Relaxed structures: BaPd2P4

Films of BaPd2P4 with (100) faces were cut to different thicknesses. Each has the bulk's composition, and bare surfaces. The in-plane lattice was held at the bulk's, and all atoms relaxed.

BaPd2P4 (I4/mmm), relaxed in PBEsol (Quantum ESPRESSO):
{"group": "I4/mmm", "cell": {"a": 6.807, "c": 5.89}, "sites": [["Ba", "2a", 0, 0, 0], ["P", "8j", 0, 0.2276, 0.5], ["Pd", "4d", 0, 0.5, 0.25]]}

BaPd2P4 (I4/mmm), relaxed in rVV10 (our DFT code):
{"group": "I4/mmm", "cell": {"a": 6.927, "c": 6.05}, "sites": [["Ba", "2a", 0, 0, 0], ["P", "8j", 0, 0.2262, 0.5], ["Pd", "4d", 0, 0.5, 0.25]]}

BaPd2P4 (I4/mmm), relaxed in r2SCAN-L (VASP):
{"group": "I4/mmm", "cell": {"a": 6.889, "c": 5.962}, "sites": [["Ba", "2a", 0, 0, 0], ["P", "8j", 0, 0.2247, 0.5], ["Pd", "4d", 0, 0.5, 0.25]]}

The (100) surface of BaPd2P4 (I4/mmm), 3.4 Å film, relaxed in r2SCAN (our DFT code):
7
Lattice="6.8447 0 0 0 5.9632 0 0 0 16.0981" pbc="T T F"
P 3.422 0 6.478
P 1.871 0 8.049
P 4.974 0 8.049
Pd 0 1.425 8.049
Ba 3.422 2.982 8.049
Pd 0 4.539 8.049
P 3.422 0 9.62

The (100) surface of BaPd2P4 (I4/mmm), 3.4 Å film, relaxed in PBEsol (Quantum ESPRESSO):
7
Lattice="6.807 0 0 0 5.8902 0 0 0 16.0981" pbc="T T F"
P 3.403 0 6.476
P 1.848 0 8.049
P 4.959 0 8.049
Pd 0 1.432 8.049
Ba 3.403 2.945 8.049
Pd 0 4.459 8.049
P 3.403 0 9.622

The (100) surface of BaPd2P4 (I4/mmm), 3.4 Å film, relaxed in rVV10 (our DFT code):
7
Lattice="6.9275 0 0 0 6.0499 0 0 0 16.0981" pbc="T T F"
P 3.464 0 6.458
P 1.897 0 8.049
P 5.031 0 8.049
Pd 0 1.468 8.049
Ba 3.464 3.025 8.049
Pd 0 4.581 8.049
P 3.464 0 9.64

The (100) surface of BaPd2P4 (I4/mmm), 6.8 Å film, relaxed in r2SCAN (our DFT code):
14
Lattice="6.8447 0 0 0 5.9632 0 0 0 19.5006" pbc="T T F"
P 3.422 0 6.507
P 1.895 0 8.048
P 4.949 0 8.048
Ba 3.422 2.982 7.971
Pd 0 1.355 8.298
Pd 0 4.609 8.298
P 3.422 0 9.632
P 0 2.982 9.869
Pd 3.422 1.627 11.202
Pd 3.422 4.336 11.202
Ba 0 0 11.53
P 1.527 2.982 11.452
P 5.318 2.982 11.452
P 0 2.982 12.993

The (100) surface of BaPd2P4 (I4/mmm), 6.8 Å film, relaxed in PBEsol (Quantum ESPRESSO):
14
Lattice="6.807 0 0 0 5.8902 0 0 0 19.5006" pbc="T T F"
P 3.403 0 6.5
P 1.873 0 8.041
P 4.934 0 8.041
Ba 3.403 2.945 7.978
Pd 0 1.356 8.286
Pd 0 4.534 8.286
P 3.403 0 9.621
P 0 2.945 9.879
Pd 3.403 1.589 11.215
Pd 3.403 4.301 11.215
Ba 0 0 11.522
P 1.53 2.945 11.459
P 5.277 2.945 11.459
P 0 2.945 13

The (100) surface of BaPd2P4 (I4/mmm), 6.8 Å film, relaxed in rVV10 (our DFT code):
14
Lattice="6.9275 0 0 0 6.0499 0 0 0 19.5006" pbc="T T F"
P 3.464 0 6.447
Ba 3.464 3.025 7.934
P 1.918 0 8.006
P 5.01 0 8.006
Pd 0 1.388 8.283
Pd 0 4.661 8.283
P 3.464 0 9.608
P 0 3.025 9.892
Pd 3.464 1.637 11.217
Pd 3.464 4.413 11.217
P 1.546 3.025 11.494
P 5.381 3.025 11.494
Ba 0 0 11.566
P 0 3.025 13.054

The (100) surface of BaPd2P4 (I4/mmm), 10.2 Å film, relaxed in r2SCAN (our DFT code):
21
Lattice="6.8447 0 0 0 5.9632 0 0 0 22.9031" pbc="T T F"
P 3.422 0 6.423
P 1.909 0 7.987
P 4.935 0 7.987
Ba 3.422 2.982 8.076
Pd 0 1.363 8.293
Pd 0 4.6 8.293
P 3.422 0 9.562
P 0 2.982 9.881
Ba 0 0 11.452
Pd 3.422 1.497 11.452
P 1.557 2.982 11.452
P 5.288 2.982 11.452
Pd 3.422 4.466 11.452
P 0 2.982 13.022
P 3.422 0 13.341
Pd 0 1.363 14.61
Pd 0 4.6 14.61
Ba 3.422 2.982 14.827
P 1.909 0 14.917
P 4.935 0 14.917
P 3.422 0 16.48

The (100) surface of BaPd2P4 (I4/mmm), 10.2 Å film, relaxed in PBEsol (Quantum ESPRESSO):
21
Lattice="6.807 0 0 0 5.8902 0 0 0 22.9031" pbc="T T F"
P 3.403 0 6.429
P 1.89 0 7.993
P 4.917 0 7.993
Ba 3.403 2.945 8.097
Pd 0 1.361 8.287
Pd 0 4.529 8.287
P 3.403 0 9.572
P 0 2.945 9.891
Ba 0 0 11.452
Pd 3.403 1.472 11.452
P 1.556 2.945 11.452
P 5.251 2.945 11.452
Pd 3.403 4.419 11.452
P 0 2.945 13.012
P 3.403 0 13.331
Pd 0 1.361 14.616
Pd 0 4.529 14.616
Ba 3.403 2.945 14.807
P 1.89 0 14.91
P 4.917 0 14.91
P 3.403 0 16.474

The (100) surface of BaPd2P4 (I4/mmm), 10.2 Å film, relaxed in rVV10 (our DFT code):
21
Lattice="6.9275 0 0 0 6.0499 0 0 0 22.9031" pbc="T T F"
P 3.464 0 6.346
P 1.934 0 7.927
P 4.994 0 7.927
Ba 3.464 3.025 8.029
Pd 0 1.394 8.25
Pd 0 4.656 8.25
P 3.464 0 9.522
P 0 3.025 9.868
Ba 0 0 11.452
Pd 3.464 1.511 11.452
P 1.574 3.025 11.452
P 5.353 3.025 11.452
Pd 3.464 4.539 11.452
P 0 3.025 13.035
P 3.464 0 13.381
Pd 0 1.394 14.653
Pd 0 4.656 14.653
Ba 3.464 3.025 14.874
P 1.934 0 14.976
P 4.994 0 14.976
P 3.464 0 16.557

The (100) surface of BaPd2P4 (I4/mmm), 10.2 Å film, relaxed in r2SCAN-L (VASP):
21
Lattice="6.8893 0 0 0 5.9618 0 0 0 22.9031" pbc="T T F"
P 3.445 0 6.399
P 1.931 0 7.958
P 4.959 0 7.958
Ba 3.445 2.981 8.063
Pd 0 1.374 8.268
Pd 0 4.588 8.268
P 3.445 0 9.529
P 0 2.981 9.891
Ba 0 0 11.452
Pd 3.445 1.492 11.452
P 1.557 2.981 11.452
P 5.332 2.981 11.452
Pd 3.445 4.47 11.452
P 0 2.981 13.012
P 3.445 0 13.374
Pd 0 1.374 14.635
Pd 0 4.588 14.635
Ba 3.445 2.981 14.84
P 1.931 0 14.945
P 4.959 0 14.945
P 3.445 0 16.504

The (100) surface of BaPd2P4 (I4/mmm), 13.6 Å film, relaxed in r2SCAN (our DFT code):
28
Lattice="6.8447 0 0 0 5.9632 0 0 0 26.3057" pbc="T T F"
P 3.422 0 6.445
P 1.906 0 8.001
P 4.939 0 8.001
Ba 3.422 2.982 8.072
Pd 0 1.353 8.298
Pd 0 4.611 8.298
P 3.422 0 9.573
P 0 2.982 9.855
Pd 3.422 1.494 11.447
P 1.555 2.982 11.432
P 5.29 2.982 11.432
Pd 3.422 4.469 11.447
Ba 0 0 11.526
P 0 2.982 12.972
P 3.422 0 13.334
Ba 3.422 2.982 14.779
P 1.867 0 14.874
P 4.977 0 14.874
Pd 0 1.487 14.858
Pd 0 4.476 14.858
P 3.422 0 16.451
P 0 2.982 16.732
Pd 3.422 1.629 18.008
Pd 3.422 4.334 18.008
Ba 0 0 18.234
P 1.516 2.982 18.304
P 5.329 2.982 18.304
P 0 2.982 19.86

The (100) surface of BaPd2P4 (I4/mmm), 13.6 Å film, relaxed in PBEsol (Quantum ESPRESSO):
28
Lattice="6.807 0 0 0 5.8902 0 0 0 26.3057" pbc="T T F"
P 3.403 0 6.459
P 1.888 0 8.017
P 4.919 0 8.017
Ba 3.403 2.945 8.105
Pd 0 1.35 8.305
Pd 0 4.54 8.305
P 3.403 0 9.59
P 0 2.945 9.88
P 1.553 2.945 11.446
P 5.254 2.945 11.446
Ba 0 0 11.538
Pd 3.403 1.474 11.451
Pd 3.403 4.416 11.451
P 0 2.945 12.985
P 3.403 0 13.32
Ba 3.403 2.945 14.768
P 1.85 0 14.859
P 4.957 0 14.859
Pd 0 1.471 14.854
Pd 0 4.419 14.854
P 3.403 0 16.426
P 0 2.945 16.716
Pd 3.403 1.595 18.001
Pd 3.403 4.295 18.001
Ba 0 0 18.201
P 1.516 2.945 18.289
P 5.291 2.945 18.289
P 0 2.945 19.846

The (100) surface of BaPd2P4 (I4/mmm), 13.6 Å film, relaxed in rVV10 (our DFT code):
28
Lattice="6.9275 0 0 0 6.0499 0 0 0 26.3057" pbc="T T F"
P 3.464 0 6.342
P 1.932 0 7.918
P 4.995 0 7.918
Ba 3.464 3.025 8.007
Pd 0 1.38 8.242
Pd 0 4.669 8.242
P 3.464 0 9.509
P 0 3.025 9.825
Pd 3.464 1.511 11.418
P 1.572 3.025 11.417
P 5.355 3.025 11.417
Pd 3.464 4.539 11.418
Ba 0 0 11.517
P 0 3.025 12.972
P 3.464 0 13.334
Ba 3.464 3.025 14.789
P 1.891 0 14.889
P 5.036 0 14.889
Pd 0 1.514 14.887
Pd 0 4.536 14.887
P 3.464 0 16.48
P 0 3.025 16.797
Pd 3.464 1.644 18.064
Pd 3.464 4.405 18.064
Ba 0 0 18.299
P 1.532 3.025 18.388
P 5.396 3.025 18.388
P 0 3.025 19.963
